Relaxed structures: W4S7Se

One point defect at a time was put into W4S7Se: S-on-Se antisite; W vacancy (site 1 of 4). The perfect cell has 48 atoms. Its lattice was held, and the atoms relaxed.

A neutral S-on-Se antisite in W4S7Se (P3m1), 48-atom cell, relaxed in PBE+D3(BJ):
{"group": "P3m1", "cell": {"a": 6.338, "c": 24.444}, "sites": [["S", "1a", 0, 0, 0.0642], ["S", "1a", 0, 0, 0.1931], ["S", "1a", 0, 0, 0.5602], ["S", "1a", 0, 0, 0.6887], ["S", "1b", "1/3", "2/3", 0.3119], ["S", "1b", "1/3", "2/3", 0.4404], ["S", "1b", "1/3", "2/3", 0.8086], ["S", "1b", "1/3", "2/3", 0.9369], ["S", "3d", 0, 0.5, 0.6887], ["S", "3d", 0.3327, 0.1664, 0.937], ["S", "3d", 0.3333, 0.1667, 0.4404], ["S", "3d", 0.3334, 0.1667, 0.312], ["S", "3d", 0.3335, 0.1667, 0.8085], ["S", "3d", 0.5, 0, 0.5602], ["S", "3d", 0.5002, 0.0004, 0.192], ["Se", "3d", 0.5, 0, 0.0574], ["W", "1a", 0, 0, 0.3762], ["W", "1a", 0, 0, 0.8727], ["W", "1b", "1/3", "2/3", 0.1285], ["W", "1b", "1/3", "2/3", 0.6245], ["W", "3d", 0, 0.5, 0.3762], ["W", "3d", 0.3309, 0.1654, 0.1284], ["W", "3d", 0.3333, 0.1667, 0.6245], ["W", "3d", 0.5001, 0.0001, 0.8728]]}

A neutral W vacancy (site 1 of 4) in W4S7Se (P3m1), 48-atom cell, spin-polarized, relaxed in PBE+D3(BJ):
{"group": "P3m1", "cell": {"a": 6.338, "c": 24.444}, "sites": [["S", "1a", 0, 0, 0.3118], ["S", "1a", 0, 0, 0.4402], ["S", "1a", 0, 0, 0.8106], ["S", "1a", 0, 0, 0.9347], ["S", "1c", "2/3", "1/3", 0.1927], ["S", "1c", "2/3", "1/3", 0.5605], ["S", "1c", "2/3", "1/3", 0.6889], ["S", "3d", 0, 0.5, 0.4402], ["S", "3d", 0.0019, 0.501, 0.809], ["S", "3d", 0.0022, 0.5011, 0.9367], ["S", "3d", 0.1666, 0.3333, 0.6889], ["S", "3d", 0.1667, 0.3334, 0.5604], ["S", "3d", 0.1667, 0.3334, 0.1927], ["S", "3d", 0.5, 0, 0.3118], ["Se", "1c", "2/3", "1/3", 0.058], ["Se", "3d", 0.1666, 0.3332, 0.0579], ["W", "1a", 0, 0, 0.1291], ["W", "1a", 0, 0, 0.6246], ["W", "1c", "2/3", "1/3", 0.376], ["W", "3d", 0, 0.5, 0.129], ["W", "3d", 0.0001, 0.5, 0.6247], ["W", "3d", 0.1667, 0.3333, 0.376], ["W", "3d", 0.1738, 0.3476, 0.8727]]}
